Relaxed structures: RuNiGeSi

Films of RuNiGeSi with (001) faces were cut to different thicknesses. Each has the bulk's composition, and bare surfaces. Indices refer to the conventional cell of the ordered crystal (P21). The in-plane lattice was held at the bulk's, and all atoms relaxed.

RuNiGeSi (P21), relaxed in PBEsol (GPAW):
{"group": "P2_1", "cell": {"a": 4.638, "b": 4.641, "c": 4.691, "beta": 90.4}, "sites": [["Ge", "2a", 0.1725, 0.1553, 0.5977], ["Ni", "2a", 0.3595, 0.6409, 0.6114], ["Ru", "2a", 0.1557, 0.3599, 0.1182], ["Si", "2a", 0.3464, 0.8439, 0.0835]]}

The (001) surface of RuNiGeSi (P21), 4.7 Å film, relaxed in PBEsol (GPAW):
8
Lattice="4.6385 0 0 0 4.6412 0 0 0 16.776" pbc="T T F"
Ge 1.055 0.605 6.572
Ni 1.574 2.982 6.95
Si 3.251 1.676 7.674
Ru 3.878 4.019 7.779
Ru 0.692 1.699 8.997
Si 1.319 3.997 9.102
Ni 2.997 0.661 9.826
Ge 3.515 2.926 10.204

The (001) surface of RuNiGeSi (P21), 9.4 Å film, relaxed in PBEsol (GPAW):
16
Lattice="4.6385 0 0 0 4.6412 0 0 0 21.4697" pbc="T T F"
Ge 0.829 0.649 6.474
Ni 1.578 2.926 6.809
Si 3.087 1.58 7.871
Ru 3.866 3.96 7.861
Si 1.53 3.981 8.82
Ru 0.667 1.693 8.996
Ni 2.937 0.698 10.169
Ge 3.751 3.077 10.243
Ge 0.785 0.756 11.226
Ni 1.599 3.019 11.3
Ru 3.869 4.014 12.474
Si 3.006 1.66 12.65
Ru 0.67 1.639 13.609
Si 1.449 3.901 13.598
Ni 2.958 0.606 14.661
Ge 3.707 2.97 14.996

The (001) surface of RuNiGeSi (P21), 14.1 Å film, relaxed in PBEsol (GPAW):
24
Lattice="4.6385 0 0 0 4.6412 0 0 0 26.1633" pbc="T T F"
Ge 0.831 0.629 6.47
Ni 1.567 2.911 6.803
Si 3.087 1.579 7.86
Ru 3.855 3.958 7.863
Si 1.523 3.97 8.814
Ru 0.659 1.684 8.984
Ni 2.934 0.683 10.167
Ge 3.758 3.065 10.253
Ge 0.757 0.744 11.205
Ni 1.605 2.997 11.266
Ru 3.856 4.009 12.515
Si 2.967 1.617 12.689
Si 1.535 3.938 13.475
Ru 0.646 1.689 13.649
Ni 2.898 0.677 14.897
Ge 3.745 3.064 14.959
Ge 0.744 0.744 15.911
Ni 1.568 3.004 15.997
Ru 3.843 4.005 17.18
Si 2.979 1.649 17.349
Ru 0.647 1.637 18.3
Si 1.415 3.9 18.303
Ni 2.936 0.591 19.36
Ge 3.671 2.95 19.693
